Relaxed structures from a DFT study of Mg on Zr's site in ZrSiO4 (I41/amd)

They can include metastable forms and reference structures, such as a clean host or a free molecule. Learned potentials proposed many of the starting structures, and made any amorphous part.

A periodic cell (MgO168Si42Zr41), relaxed in r2SCAN:
252
Lattice="-13.2452 0 5.988 -6.6226 -13.2452 0 3.3113 3.3113 14.9701" pbc="T T T"
Si -3.306 -4.975 0.756
O -6.625 -10.376 1.149
O -6.63 -12.829 1.202
O -9.95 -12.81 1.826
O -3.353 -6.188 1.845
O -3.304 -3.748 1.821
Si -6.631 -11.564 2.233
Si -6.633 -5.011 2.217
Zr -3.313 -1.65 2.245
O -5.36 -8.273 2.675
O -5.405 -1.652 2.674
O -1.224 -1.661 2.668
O -7.883 -8.279 2.773
O -12.042 -11.577 3.329
O -7.847 -11.576 3.324
O -7.843 -4.987 3.311
O -5.414 -4.99 3.305
Zr -9.938 -11.581 3.744
Si -6.597 -8.276 3.738
Zr -9.932 -4.973 3.74
Zr -3.326 -4.949 3.742
Si -6.625 -1.66 3.746
O -9.97 -9.504 4.184
O -3.277 -7.053 4.217
O -9.968 -7.05 4.182
O -9.935 -2.876 4.169
O -3.32 -2.869 4.165
O -3.317 -0.431 4.166
O -13.313 -9.483 4.839
O -6.581 -9.491 4.828
O -13.318 -7.073 4.829
O -6.585 -7.061 4.829
O -6.622 -2.879 4.818
O -6.632 -0.439 4.819
O -0.001 -0.435 4.809
Zr -13.26 -11.599 5.24
Zr -6.633 -11.579 5.231
Si -9.957 -8.276 5.239
Zr -13.249 -4.959 5.236
Zr -6.625 -4.975 5.233
Si -9.933 -1.655 5.24
Si -3.316 -1.648 5.238
O -17.777 -11.582 5.659
O -15.348 -11.552 5.674
O -11.171 -11.587 5.676
O -8.726 -11.59 5.667
O -11.161 -4.969 5.67
O -8.715 -4.967 5.663
O -4.529 -4.961 5.655
O -2.086 -4.956 5.661
O -11.19 -8.276 6.312
O -8.736 -8.276 6.313
O -4.522 -8.277 6.341
O -11.151 -1.658 6.314
O -8.714 -1.654 6.316
O -4.533 -1.65 6.313
O -2.094 -1.654 6.306
O -15.766 -8.26 6.369
Si -16.572 -11.561 6.745
Si -9.944 -11.589 6.74
Zr -13.252 -8.278 6.723
Zr -6.625 -8.274 6.734
Si -9.935 -4.967 6.735
Si -3.308 -4.965 6.727
Zr -6.621 -1.66 6.742
Zr -13.247 -1.65 6.736
O -13.275 -10.359 7.165
O -6.637 -10.362 7.163
O -13.268 -6.2 7.159
O -6.614 -6.183 7.169
O -13.25 -3.755 7.153
O -6.613 -3.746 7.17
O -6.631 0.443 7.161
O -0.002 0.447 7.152
O -9.944 -10.369 7.813
O -16.619 -10.345 7.83
O -9.937 -6.186 7.808
O -3.31 -6.182 7.807
O -9.929 -3.747 7.808
O -3.314 -3.745 7.799
O -3.32 0.438 7.818
O -9.936 0.453 7.808
Si -13.26 -11.585 8.236
Si -6.631 -11.584 8.23
Zr -9.933 -8.279 8.233
Si -13.253 -4.971 8.227
Si -6.612 -4.966 8.244
Zr -9.934 -1.65 8.229
Zr -3.31 -1.651 8.231
Zr -3.314 -8.284 8.253
Zr -16.564 -8.267 8.374
O -14.46 -8.28 8.629
O -12.034 -8.283 8.641
O -1.219 -1.622 8.635
O -7.849 -8.263 8.66
O -5.41 -8.28 8.66
O -12.022 -1.659 8.655
O -5.399 -1.663 8.66
O -7.838 -1.647 8.665
O -18.66 -11.588 9.313
O -14.479 -11.59 9.308
O -12.036 -11.582 9.305
O -14.473 -4.972 9.298
O -12.028 -4.973 9.295
O -7.835 -4.966 9.313
O -5.394 -4.965 9.328
O -1.228 1.653 9.304
O 1.214 1.664 9.302
Zr -16.577 -11.6 9.736
Si -13.245 -8.282 9.721
Si -6.628 -8.267 9.732
Zr -9.927 -4.967 9.727
Zr -3.297 -4.965 9.701
Si -13.245 -1.652 9.722
Si -6.616 -1.657 9.735
Si 0.003 -1.629 9.703
Zr -3.319 1.648 9.737
O -9.926 -2.876 10.149
O -3.265 -2.88 10.141
O -9.932 -0.438 10.149
O -16.521 -9.498 10.206
O -9.937 -9.501 10.154
O -9.937 -7.064 10.15
O -3.353 -7.064 10.173
O -3.344 -0.447 10.178
O -13.256 -9.499 10.795
O -6.649 -9.494 10.795
O -13.253 -7.063 10.788
O -6.609 -7.049 10.808
O -13.245 -2.874 10.79
O -6.619 -2.876 10.809
O -6.591 -0.442 10.813
O 0.006 -0.419 10.79
Si -9.931 -8.281 11.226
Si -3.324 -8.306 11.232
Zr -13.241 -4.964 11.208
Si -9.927 -1.658 11.222
Si -3.297 -1.68 11.237
Zr -6.629 1.652 11.229
Zr -0.003 1.675 11.224
Si -16.541 -8.276 11.277
Zr -6.616 -4.961 11.252
O -2.054 -5.083 11.548
O -11.145 -4.967 11.639
O -8.706 -4.97 11.648
O 2.089 1.659 11.649
O -17.778 -11.595 11.651
O -15.337 -11.607 11.656
O -4.487 -4.828 11.712
O -2.096 1.647 11.655
O -4.535 1.654 11.659
O -4.556 -8.366 12.28
O -15.323 -8.275 12.336
O -11.154 -8.284 12.294
O -8.714 -8.277 12.299
O -11.147 -1.655 12.29
O -8.707 -1.653 12.295
O -2.073 -1.641 12.3
O -4.486 -1.776 12.351
Zr -13.237 -8.28 12.726
Zr -6.617 -8.275 12.729
Si -3.223 -5.143 12.659
Si -9.929 -4.968 12.717
Zr -6.617 -1.665 12.733
Zr -13.242 -1.641 12.705
Zr 0.013 -1.616 12.695
Si -9.936 1.65 12.725
Si -3.313 1.653 12.73
O -13.248 -10.374 13.147
O -6.641 -10.367 13.147
O -13.226 -6.185 13.119
O -6.603 -6.179 13.149
O -13.226 -3.736 13.121
O 0.005 0.449 13.147
O -6.639 -3.748 13.157
O -6.611 0.431 13.151
O -3.386 -6.337 13.656
O -16.556 -10.373 13.793
O -9.934 -10.374 13.801
O -9.931 -6.19 13.787
O -2.714 -3.903 13.768
O -9.927 -3.746 13.787
O -9.936 0.432 13.798
O -3.314 0.431 13.808
Zr -9.932 -8.277 14.219
Si -13.223 -4.96 14.179
Si -6.597 -4.967 14.242
Zr -9.931 -1.659 14.215
Si -6.621 1.652 14.223
Si -0.005 1.665 14.223
Zr -3.328 -8.281 14.256
Zr -3.288 -1.621 14.271
O -12.024 -8.288 14.635
O -5.426 -8.303 14.646
O -7.839 -1.655 14.643
O -5.402 -1.654 14.642
O -12.022 -1.631 14.623
O -1.201 -1.644 14.639
O -14.461 -8.271 14.656
O -7.856 -8.271 14.652
O -1.767 -4.577 14.719
O -14.449 -4.961 15.238
O -12.009 -4.965 15.258
O -7.848 -4.98 15.288
O -5.4 -4.935 15.308
O -7.842 1.653 15.292
O -5.401 1.656 15.295
O -1.225 1.655 15.296
O 1.213 1.661 15.295
Si -13.235 -8.286 15.718
Si -6.635 -8.277 15.724
Zr -9.907 -4.972 15.712
Si -6.621 -1.656 15.72
Zr -9.936 1.649 15.713
Zr -3.315 1.666 15.732
Mg -3.513 -5.033 15.948
O -16.552 -9.507 16.125
O -9.943 -7.06 16.14
O -9.937 -2.878 16.138
O -3.349 -2.864 16.066
O -9.925 -0.44 16.14
O -9.941 -9.495 16.152
O -3.303 -0.428 16.152
O -13.247 -2.861 16.736
O -13.234 -9.504 16.79
O -13.217 -7.063 16.781
O -6.634 -7.062 16.8
O -6.641 -2.866 16.799
O -6.62 -0.432 16.788
Zr -13.214 -4.962 17.128
Si -9.946 -8.272 17.221
Zr -6.588 -4.962 17.209
Si -9.929 -1.659 17.21
Zr -6.625 1.654 17.217
O -11.156 -4.988 17.616
O -8.717 1.654 17.64
O -4.532 1.653 17.643
O -8.719 -4.966 17.657
O -15.331 -8.326 18.265
O -11.166 -8.271 18.296
O -8.719 -1.668 18.294
O -11.152 -1.647 18.277
Zr -13.266 -8.279 18.714
Si -9.954 -4.97 18.706
Si -9.937 1.654 18.713
O -13.202 -3.705 19.012
O -13.353 -6.162 19.104
O -6.619 2.877 19.14
O -9.941 0.428 19.779
O -9.931 2.859 19.799
Si -13.422 -4.881 20.07
O -12.023 -1.674 20.638

A periodic cell (MgO168Si42Zr41, charge +1, atomic moments summing to 0.9 μB), relaxed in r2SCAN:
252
Lattice="-13.2452 0 5.988 -6.6226 -13.2452 0 3.3113 3.3113 14.9701" pbc="T T T"
O -4.542 -8.306 0.342
Si -3.346 -4.96 0.746
O -6.619 -12.921 1.192
O -6.623 -10.536 1.165
O -9.926 -12.807 1.806
O -3.287 -6.179 1.809
O -3.359 -3.735 1.813
Zr -3.288 -1.639 2.226
Si -6.622 -11.698 2.259
O -5.396 -1.464 2.581
O -7.867 -8.289 2.724
O -5.382 -8.291 2.723
Si -6.623 -4.253 2.738
O -1.22 -1.69 2.671
O -7.842 -11.661 3.332
O -12.039 -11.608 3.32
O -7.869 -5.109 3.275
O -5.38 -5.113 3.276
Si -6.619 -1.554 3.626
Zr -9.926 -11.585 3.736
Si -6.624 -8.313 3.736
Zr -9.945 -4.983 3.736
Zr -3.304 -4.985 3.734
O -6.623 -3.138 4.093
O -9.878 -2.872 4.143
O -3.368 -2.876 4.147
O -9.95 -9.509 4.177
O -9.946 -7.05 4.179
O -3.306 -7.049 4.176
O -3.327 -0.439 4.167
O -13.238 -9.498 4.8
O -6.626 -9.533 4.825
O -13.238 -7.049 4.817
O -0.003 -0.462 4.816
O -6.626 -7.12 4.87
O -6.621 -0.576 4.887
Zr -13.246 -11.563 5.229
Zr -6.627 -11.61 5.237
Si -9.942 -8.281 5.236
Zr -13.254 -4.969 5.241
Si -9.897 -1.666 5.233
Si -3.344 -1.665 5.231
Zr -6.623 -5.143 5.305
O -17.761 -11.615 5.653
O -15.323 -11.595 5.664
O -11.17 -11.596 5.66
O -8.723 -11.587 5.663
O -8.701 -4.961 5.667
O -4.549 -4.963 5.672
O -11.152 -4.947 5.658
O -2.1 -4.947 5.661
O -15.331 -8.277 6.288
O -11.161 -8.273 6.315
O -8.721 -8.279 6.315
O -4.535 -8.274 6.317
O -11.119 -1.677 6.304
O -8.661 -1.704 6.297
O -4.578 -1.702 6.3
O -2.123 -1.664 6.307
Si -16.551 -11.601 6.734
Si -9.945 -11.585 6.725
Zr -13.265 -8.264 6.739
Si -9.934 -4.954 6.73
Si -3.315 -4.953 6.734
Zr -13.233 -1.694 6.715
Zr -6.628 -8.332 6.753
Zr -6.623 -1.581 6.856
O -13.249 -10.358 7.144
O -6.62 -3.726 7.081
O -6.625 -10.388 7.167
O -13.254 -6.18 7.157
O -6.622 -6.182 7.195
O -13.25 -3.763 7.151
O -0.006 0.422 7.161
O -6.626 0.464 7.179
O -16.558 -10.389 7.813
O -9.943 -10.367 7.803
O -9.932 -6.172 7.801
O -3.316 -6.166 7.814
O -9.931 -3.739 7.808
O -3.312 -3.736 7.814
O -9.913 0.415 7.796
O -3.332 0.435 7.79
Si -13.252 -11.548 8.242
Zr -16.611 -8.278 8.211
Zr -9.947 -8.262 8.221
Zr -3.314 -8.266 8.227
Si -13.247 -4.969 8.236
Si -6.619 -4.914 8.222
Zr -9.943 -1.655 8.241
Zr -3.3 -1.644 8.224
Si -0.003 1.638 8.234
O -14.478 -8.273 8.648
O -12.036 -8.261 8.66
O -7.847 -8.281 8.656
O -5.406 -8.28 8.658
O -12.017 -1.689 8.659
O -1.224 -1.652 8.655
O -7.834 -1.643 8.687
O -5.402 -1.633 8.687
O -18.648 -11.664 9.321
O -14.468 -11.571 9.31
O -12.03 -11.563 9.304
O -14.467 -4.953 9.305
O -12.025 -4.963 9.304
O -7.837 -4.902 9.292
O -5.402 -4.9 9.297
O -1.224 1.652 9.301
O 1.218 1.657 9.305
Zr -16.565 -11.578 9.732
Zr -9.938 -11.556 9.705
Si -13.266 -8.261 9.723
Si -6.628 -8.264 9.728
Zr -9.938 -4.947 9.72
Zr -3.305 -4.949 9.715
Si -13.244 -1.676 9.726
Si 0.001 -1.647 9.726
Si -6.619 -1.638 9.769
O -9.939 -9.469 10.15
O -9.928 -7.028 10.14
O -3.309 -0.403 10.125
O -16.554 -9.504 10.166
O -3.318 -7.034 10.163
O -9.93 -2.861 10.159
O -3.308 -2.853 10.173
O -9.931 -0.429 10.154
O -13.254 -9.477 10.803
O -6.625 -9.48 10.803
O -13.262 -7.041 10.8
O -6.621 -7.029 10.783
O -13.245 -2.886 10.808
O -6.607 -2.854 10.838
O -6.627 -0.412 10.819
O 0.006 -0.425 10.794
Zr -13.259 -11.56 11.226
Si -16.562 -8.276 11.225
Si -3.315 -8.265 11.229
Si -9.936 -8.241 11.216
Zr -13.248 -4.961 11.235
Zr -6.638 -4.953 11.237
Si -9.934 -1.64 11.232
Si -3.31 -1.604 11.204
Zr 0.004 1.671 11.218
O -11.153 -4.938 11.647
O -8.711 -4.931 11.647
O -4.536 1.708 11.638
O -2.091 1.707 11.634
O 2.093 1.664 11.643
O -17.782 -11.588 11.66
O -15.338 -11.581 11.657
O -4.531 -4.961 11.665
O -2.086 -4.963 11.67
O -15.344 -8.265 12.305
O -4.535 -8.26 12.296
O -11.157 -8.229 12.286
O -8.715 -8.231 12.287
O -11.151 -1.642 12.305
O -8.709 -1.636 12.303
O -4.522 -1.551 12.293
O -2.1 -1.553 12.292
Si -16.56 -11.576 12.724
Zr -13.253 -8.254 12.719
Zr -6.619 -8.26 12.723
Si -3.31 -5.115 12.697
Si -9.934 -4.917 12.716
Zr -13.247 -1.66 12.714
Zr -6.633 -1.635 12.736
Zr 0.01 -1.647 12.712
Si -3.312 1.775 12.683
O -6.614 -10.361 13.135
O -13.257 -10.347 13.142
O -6.622 -6.163 13.136
O -0.009 0.443 13.134
O -13.247 -6.169 13.154
O -13.249 -3.736 13.156
O -6.577 -3.726 13.163
O -6.613 0.456 13.151
O -3.311 -3.587 13.616
O -16.557 -10.358 13.799
O -9.935 -10.273 13.767
O -3.312 -6.191 13.836
O -9.936 -6.132 13.791
O -9.925 -3.703 13.79
O -9.928 0.453 13.801
O -3.313 0.57 13.79
Zr -3.308 -1.403 14.147
Zr -3.312 -8.297 14.249
Zr -9.937 -8.184 14.203
Si -13.241 -4.951 14.231
Si -6.591 -4.958 14.238
Zr -9.93 -1.628 14.227
Si -6.626 1.68 14.213
Si 0.006 1.664 14.205
O -14.47 -8.254 14.646
O -5.413 -8.291 14.632
O -12.03 -8.249 14.64
O -7.847 -8.247 14.639
O -12.024 -1.652 14.645
O -7.802 -1.622 14.639
O -5.338 -1.636 14.671
O -1.283 -1.643 14.664
O -3.315 -3.534 14.983
O -14.463 -4.952 15.305
O -7.846 -4.951 15.271
O -5.39 -4.99 15.315
O -12.019 -4.943 15.3
O 1.221 1.643 15.283
O -7.839 1.674 15.293
O -5.394 1.689 15.266
O -1.227 1.675 15.258
Si -13.248 -8.255 15.714
Si -6.624 -8.269 15.712
Zr -9.909 -4.918 15.724
Si -6.587 -1.638 15.724
Zr -9.936 1.674 15.712
Zr -3.307 1.816 15.67
Mg -3.31 -5.349 15.894
O -16.555 -9.481 16.141
O -9.938 -9.404 16.095
O -9.925 -2.841 16.138
O -9.929 -0.413 16.145
O -9.941 -6.996 16.155
O -3.312 -0.378 16.209
O -13.261 -9.476 16.786
O -6.63 -7.064 16.798
O -13.238 -7.039 16.791
O -13.259 -2.86 16.798
O -6.648 -2.859 16.784
O -6.578 -0.411 16.786
Si -9.938 -8.222 17.211
Zr -13.216 -4.958 17.227
Zr -6.57 -4.96 17.197
Si -9.932 -1.631 17.218
Zr -6.636 1.683 17.201
O -11.146 -4.929 17.649
O -8.702 -4.944 17.632
O -8.711 1.663 17.634
O -4.534 1.853 17.554
O -15.337 -8.261 18.285
O -11.149 -8.286 18.291
O -11.158 -1.649 18.285
O -8.717 -1.633 18.29
Zr -13.258 -8.271 18.715
Si -9.913 -4.952 18.708
Si -9.933 1.657 18.704
O -13.238 -6.177 19.131
O -13.288 -3.735 19.147
O -6.606 2.873 19.138
O -9.933 0.428 19.768
O -9.927 2.865 19.78
Si -13.273 -4.966 20.224
O -12.067 -1.635 20.617

A periodic cell (MgO64Si16Zr15, charge +1, net moment 1 μB), relaxed in HSE06:
96
Lattice="6.6226 -6.6226 5.988 6.6226 6.6226 5.988 -6.6226 -6.6226 5.988" pbc="T T T"
O -1.226 -1.502 2.61
O 1.226 -1.502 2.61
Si 0 -1.581 3.65
Zr 3.298 1.652 3.752
O 0 -3.161 4.113
O 3.26 -2.874 4.154
O 3.338 -0.446 4.187
O 0 -0.591 4.899
Zr 0 -5.138 5.314
Si 3.291 -1.676 5.266
O -4.512 -4.975 5.671
O -2.074 -4.974 5.69
O 2.074 -4.974 5.689
O 4.512 -4.975 5.671
O 4.595 1.648 5.691
O 2.125 1.658 5.673
O 2.021 -1.715 6.291
O 4.481 -1.68 6.351
Si 3.346 1.652 6.75
Zr 6.623 5.079 6.717
Si -3.306 -4.969 6.754
Si 3.305 -4.969 6.754
Mg 6.624 -1.993 6.943
Zr 0 -1.573 6.857
O 0 -3.722 7.059
O 0 -6.177 7.225
O 6.623 -6.196 7.163
O 6.623 -3.852 7.199
O 6.622 2.901 7.245
O -3.282 -6.186 7.832
O 3.281 -6.186 7.832
O -3.326 -3.768 7.842
O 3.325 -3.768 7.842
O 3.28 0.436 7.817
O 3.364 2.875 7.817
Zr -3.32 -8.278 8.241
Zr 3.32 -8.277 8.242
Si 0 -4.881 8.209
Zr 3.38 -1.66 8.218
Si 6.623 -5.019 8.278
O -1.218 -8.297 8.685
O 1.218 -8.298 8.685
O 5.385 -1.658 8.724
O 7.861 -1.658 8.725
O -1.221 -1.596 8.678
O 1.22 -1.596 8.678
Si 6.622 2.356 8.749
O -1.205 -4.833 9.3
O 1.205 -4.832 9.3
O 5.381 1.505 9.294
O 7.864 1.505 9.293
O 5.418 -5.047 9.365
O 7.827 -5.047 9.365
Si 0 -8.435 9.702
Zr 3.325 -4.97 9.739
Si 6.622 -1.684 9.738
Si 0 -1.53 9.728
Zr 3.301 1.635 9.743
Zr 9.944 1.635 9.743
O 3.362 -9.497 10.142
O 3.284 -7.068 10.175
O 3.306 -2.89 10.174
O 9.94 -2.891 10.174
O 3.318 -0.442 10.17
O 9.928 -0.441 10.17
O 0.002 -6.886 10.628
O 6.622 -2.909 10.826
O 0 -2.741 10.824
O 0 -0.348 10.815
O 0 -9.457 10.882
O 6.622 -0.503 10.882
Zr 0 -4.691 11.15
Si 3.32 -1.664 11.232
Si 9.925 -1.664 11.231
Zr 0 -11.527 11.29
Si 3.331 -8.299 11.254
Zr 6.622 -4.968 11.256
O 2.027 -4.974 11.679
O 4.497 -4.965 11.661
O -0.002 -6.835 11.932
O 2.142 -8.302 12.34
O 4.601 -8.338 12.28
O 2.093 -1.655 12.296
O 4.53 -1.663 12.326
O 8.716 -1.664 12.326
O 11.152 -1.655 12.296
Si 3.276 -4.971 12.738
Zr 6.623 -1.688 12.727
O 6.623 -6.138 13.169
O 6.623 -3.734 13.159
O 3.342 -6.186 13.805
O 3.258 -3.748 13.805
Zr 3.243 -8.282 14.207
Si 6.623 -4.929 14.256
O 5.405 -4.909 15.316
O 7.84 -4.909 15.316

A periodic cell (MgO64Si16Zr15), relaxed in HSE06:
96
Lattice="6.6226 -6.6226 5.988 6.6226 6.6226 5.988 -6.6226 -6.6226 5.988" pbc="T T T"
O -1.205 -1.687 2.67
O 1.23 -1.661 2.709
Si -0.01 -1.667 3.759
Zr 3.31 1.639 3.759
O 3.332 -2.856 4.162
O 3.3 -0.438 4.176
O -0.06 -0.462 4.847
O -0.053 -2.868 4.858
Zr -0.005 -4.982 5.234
Si 3.323 -1.653 5.262
O 4.514 -4.962 5.647
O -4.518 -4.949 5.669
O -2.093 -4.94 5.674
O 2.083 -4.913 5.653
O 2.1 1.65 5.671
O 4.531 1.641 5.655
O 2.063 -1.669 6.302
O 4.505 -1.624 6.342
Si 3.306 -4.941 6.724
Zr 0.044 -1.67 6.741
Si 3.323 1.648 6.741
Si -3.309 -4.942 6.752
Zr 6.661 4.98 6.76
Mg 6.417 -1.73 6.966
O 6.633 -3.774 7.137
O 6.583 0.469 7.088
O 0.041 -6.186 7.151
O 6.627 -6.21 7.195
O -0.043 -3.753 7.191
O 6.637 2.89 7.167
O -3.296 -6.17 7.824
O 3.305 -6.17 7.771
O 3.316 -3.735 7.816
O 3.303 0.441 7.826
O 3.346 2.87 7.804
O -3.332 -3.741 7.853
Zr 3.353 -8.272 8.175
Si 0.013 -4.988 8.249
Si 6.633 -4.95 8.229
Zr 3.368 -1.638 8.24
Si 6.609 1.626 8.212
Zr -3.294 -8.264 8.262
O 1.254 -8.406 8.557
O -1.183 -1.655 8.641
O 1.24 -1.663 8.648
O -1.171 -8.156 8.713
O 7.908 -1.669 8.672
O 5.385 -1.662 8.766
O 1.236 -4.952 9.315
O 7.841 -4.984 9.329
O 5.419 -4.948 9.319
O 5.401 1.646 9.312
O 7.823 1.653 9.304
O -1.175 -5.074 9.362
Si 0.087 -8.467 9.663
Zr 3.33 -4.917 9.708
Si 0.035 -1.658 9.732
Si 6.672 -1.664 9.727
Zr 3.296 1.656 9.734
Zr 9.932 1.678 9.733
O 3.351 -7.015 10.037
O 3.206 -9.464 10.124
O 3.314 -2.857 10.179
O 10.011 -2.877 10.19
O 3.312 -0.421 10.181
O 9.981 -0.432 10.185
O -0.081 -9.661 10.658
O 0.596 -7.236 10.778
O 0.019 -2.879 10.811
O 6.679 -2.873 10.826
O 0.027 -0.46 10.822
O 6.677 -0.447 10.815
Si 3.118 -8.187 11.092
Zr 6.62 -4.97 11.231
Si 9.984 -1.652 11.248
Si 3.335 -1.639 11.249
Zr -0.008 -11.595 11.26
Zr 0.026 -4.92 11.283
O 2.114 -4.946 11.65
O 1.517 -7.886 11.692
O 4.531 -4.987 11.66
O 8.756 -1.655 12.288
O 11.193 -1.65 12.316
O 2.125 -1.648 12.338
O 4.555 -1.645 12.327
O 4.061 -8.263 12.37
Si 3.318 -4.968 12.74
Zr 6.652 -1.661 12.697
O 6.621 -6.21 13.132
O 6.587 -3.77 13.161
O 3.252 -6.179 13.825
O 3.34 -3.742 13.811
Si 6.611 -5.004 14.226
Zr 3.33 -8.265 14.361
O 5.379 -5.061 15.272
O 7.844 -5.015 15.28

A periodic cell (MgO64Si16Zr15, charge -2), relaxed in HSE06:
96
Lattice="6.6226 -6.6226 5.988 6.6226 6.6226 5.988 -6.6226 -6.6226 5.988" pbc="T T T"
O -1.22 -1.657 2.672
O 1.22 -1.657 2.672
Si 0 -1.657 3.742
Zr 3.317 1.66 3.742
O 3.32 -2.871 4.16
O 3.32 -0.442 4.161
O 0 -2.877 4.811
O 0 -0.436 4.811
Zr 0.001 -4.974 5.235
Si 3.334 -1.657 5.256
O -4.515 -4.974 5.654
O -2.09 -4.966 5.664
O 2.09 -4.966 5.664
O 4.516 -4.974 5.655
O 2.091 1.653 5.664
O 4.516 1.66 5.655
O 2.079 -1.656 6.294
O 4.514 -1.656 6.342
Si -3.309 -4.969 6.735
Si 3.31 -4.969 6.736
Zr 0.001 -1.657 6.749
Mg 6.623 -1.655 6.735
Si 3.31 1.656 6.736
Zr 6.623 4.967 6.722
O 0 -3.754 7.149
O 6.623 -3.765 7.129
O 6.623 0.452 7.13
O 0 -6.179 7.164
O 6.623 -6.201 7.178
O 6.623 2.889 7.177
O -3.313 -6.189 7.807
O 3.313 -6.189 7.808
O -3.305 -3.764 7.817
O 3.305 -3.764 7.817
O 3.306 0.451 7.818
O 3.313 2.876 7.808
Zr -3.305 -8.279 8.239
Zr 3.305 -8.279 8.237
Si 0 -4.961 8.238
Si 6.623 -4.945 8.215
Zr 3.377 -1.657 8.209
Si 6.623 1.633 8.214
O -1.217 -8.279 8.625
O 1.217 -8.279 8.626
O -1.218 -1.656 8.65
O 1.219 -1.656 8.65
O 5.35 -1.657 8.766
O 7.895 -1.656 8.765
O 5.409 -4.959 9.311
O 7.837 -4.959 9.311
O -1.227 -4.949 9.294
O 1.227 -4.949 9.295
O 5.41 1.647 9.311
O 7.836 1.647 9.311
Si 0 -8.28 9.726
Zr 3.306 -4.962 9.728
Si 0 -1.657 9.73
Si 6.623 -1.657 9.733
Zr 3.307 1.649 9.73
Zr 9.939 1.649 9.731
O 3.303 -9.493 10.148
O 3.304 -7.065 10.149
O 3.292 -2.884 10.166
O 9.954 -2.884 10.165
O 3.292 -0.429 10.165
O 9.954 -0.429 10.165
O 0 -9.553 10.692
O 0.001 -7.008 10.697
O 0 -2.876 10.81
O 6.623 -2.873 10.835
O 0 -0.438 10.81
O 6.623 -0.44 10.834
Si 3.29 -8.279 11.245
Zr 6.624 -4.962 11.22
Si 3.304 -1.656 11.221
Si 9.942 -1.657 11.221
Zr 0 -11.525 11.251
Zr 0 -5.034 11.251
O 2.108 -4.962 11.642
O 4.532 -4.97 11.652
O 2.109 -8.279 12.33
O 4.545 -8.279 12.283
O 2.099 -1.657 12.311
O 4.522 -1.657 12.296
O 8.723 -1.657 12.295
O 11.147 -1.657 12.311
Si 3.313 -4.967 12.724
Zr 6.623 -1.656 12.724
O 6.623 -6.18 13.136
O 6.623 -3.757 13.152
O 3.317 -6.172 13.805
O 3.31 -3.747 13.796
Zr 3.246 -8.28 14.198
Si 6.623 -4.975 14.226
O 5.395 -4.988 15.282
O 7.85 -4.988 15.282

A periodic cell (MgO64Si16Zr15, charge -1, net moment 1 μB), relaxed in HSE06:
96
Lattice="6.6226 -6.6226 5.988 6.6226 6.6226 5.988 -6.6226 -6.6226 5.988" pbc="T T T"
O -1.217 -1.671 2.665
O 1.218 -1.671 2.665
Si 0 -1.659 3.739
Zr 3.303 1.651 3.732
O 3.329 -2.872 4.162
O 3.322 -0.442 4.159
O 0 -2.887 4.802
O 0 -0.441 4.812
Zr -0.001 -4.977 5.269
Si 3.342 -1.655 5.256
O -4.521 -4.979 5.654
O -2.092 -4.966 5.663
O 2.092 -4.966 5.662
O 4.521 -4.978 5.654
O 4.562 1.618 5.695
O 2.113 1.655 5.654
O 2.087 -1.659 6.296
O 4.526 -1.643 6.344
Si -3.313 -4.971 6.735
Si 3.313 -4.971 6.735
Mg 6.623 -1.824 6.711
Zr 0 -1.647 6.738
Si 3.318 1.651 6.741
Zr 6.623 4.991 6.718
O 6.623 -3.799 7.135
O 0.001 -3.745 7.139
O 6.623 2.852 7.134
O 0 -6.17 7.165
O 6.623 -6.213 7.177
O 6.623 0.379 7.242
O -3.314 -6.187 7.81
O 3.314 -6.187 7.81
O -3.315 -3.764 7.816
O 3.315 -3.764 7.816
O 3.302 0.449 7.826
O 3.313 2.874 7.808
Zr -3.299 -8.28 8.237
Zr 3.299 -8.281 8.239
Si 6.623 -4.971 8.226
Si 0 -4.946 8.225
Zr 3.366 -1.659 8.212
Si 6.623 1.73 8.275
O -1.214 -8.271 8.633
O 1.214 -8.27 8.633
O -1.218 -1.642 8.639
O 1.218 -1.642 8.639
O 5.357 -1.65 8.749
O 7.888 -1.65 8.749
O 5.409 -4.973 9.317
O 7.837 -4.973 9.317
O -1.225 -4.92 9.286
O 1.226 -4.921 9.286
O 5.395 1.661 9.3
O 7.851 1.661 9.301
Si 0.001 -8.256 9.737
Zr 3.321 -4.971 9.722
Si 6.623 -1.651 9.733
Si 0 -1.634 9.715
Zr 3.28 1.649 9.737
Zr 9.966 1.65 9.735
O 3.295 -9.495 10.15
O 3.302 -7.063 10.147
O 3.285 -2.894 10.171
O 9.961 -2.894 10.171
O 3.295 -0.434 10.164
O 9.951 -0.434 10.164
O 0 -9.526 10.721
O 0 -6.97 10.702
O 0 -2.859 10.791
O 6.623 -2.871 10.828
O 0 -0.426 10.806
O 6.623 -0.428 10.827
Zr 0.001 -4.976 11.148
Zr 0 -11.528 11.244
Si 3.281 -8.278 11.243
Zr 6.622 -4.957 11.223
Si 3.305 -1.66 11.224
Si 9.941 -1.66 11.224
O 4.51 -4.967 11.643
O 2.062 -5.005 11.682
O 2.097 -8.266 12.331
O 4.536 -8.282 12.283
O 2.093 -1.661 12.308
O 4.525 -1.657 12.299
O 8.722 -1.657 12.299
O 11.152 -1.661 12.309
Si 3.305 -4.971 12.73
Zr 6.622 -1.655 12.727
O 6.623 -6.171 13.128
O 6.624 -3.751 13.143
O 3.321 -6.174 13.814
O 3.309 -3.748 13.797
Zr 3.257 -8.283 14.199
Si 6.623 -4.966 14.218
O 5.402 -4.976 15.283
O 7.843 -4.976 15.283
